Al3In5O12 (P1)

Al3In5O12 was derived from In2O3 (Pbcn) by replacing 37.5% of the In by Al in an ordered pattern.

Method
We optimised the atoms and lattice with plane-wave PBE in VASP. We then ran the hybrid HSE06@PBE (GPAW) on the result. For comparison we relaxed it with the machine-learned potential SevenNet-0.

Computing times, on virtual CPUs of a shared server
Method | k-points | One run
PBE (VASP) | 3×4×4 | not given
HSE06@PBE (GPAW) | 2×2×2 | 3.3 min on 4 CPUs
SevenNet-0 | n/a | under 1 s on 1 CPU
One run is the wall time to compute the 20-atom cell from scratch, at fixed geometry with those k-points, plus any analysis of its bands, orbitals and charges, which differs between methods.

Structure
The crystal is triclinic (P1). Its primitive cell in POSCAR format:
Al3In5O12
1.0
7.7466 -0.0225 -0.1048
-0.0155 5.2246 -0.006
-0.0739 -0.006 5.3857
O Al In
12 3 5
Direct
0.8399 0.3744 0.5557
0.6525 0.0596 0.1853
0.3489 0.1347 0.4386
0.1627 0.3961 0.827
0.1533 0.5644 0.3618
0.3698 0.8624 0.9337
0.6557 0.9457 0.6831
0.8299 0.6303 0.0564
0.0232 0.9675 0.6985
0.5336 0.5437 0.2783
0.0205 0.0724 0.2262
0.5378 0.4534 0.7769
0.1046 0.2499 0.5103
0.6051 0.2538 0.4924
0.6033 0.7479 0.99
0.3765 0.2566 0.0446
0.8518 0.2319 0.9433
0.8517 0.771 0.4467
0.3735 0.738 0.542
0.1057 0.7464 0.0091

Properties
Property | PBE | HSE06@PBE | SevenNet-0
Band gap (eV) | 1.70 | 3.21 | n/a
Formation energy (eV/atom) | −2.030 | n/a | −2.053
Volume per atom (Å³) | 10.90 | n/a | 10.94
Bulk modulus (GPa) | n/a | n/a | 158

In PBE the gap is indirect; the valence edge is mainly O p; the conduction edge is mainly In s and O s.

Stability
At 0 K, SevenNet-0 finds no imaginary vibration in a supercell of 80 atoms. Its PBE energy of mixing from In2O3 and Al2O3 in the Pbcn structure is +28 meV/atom.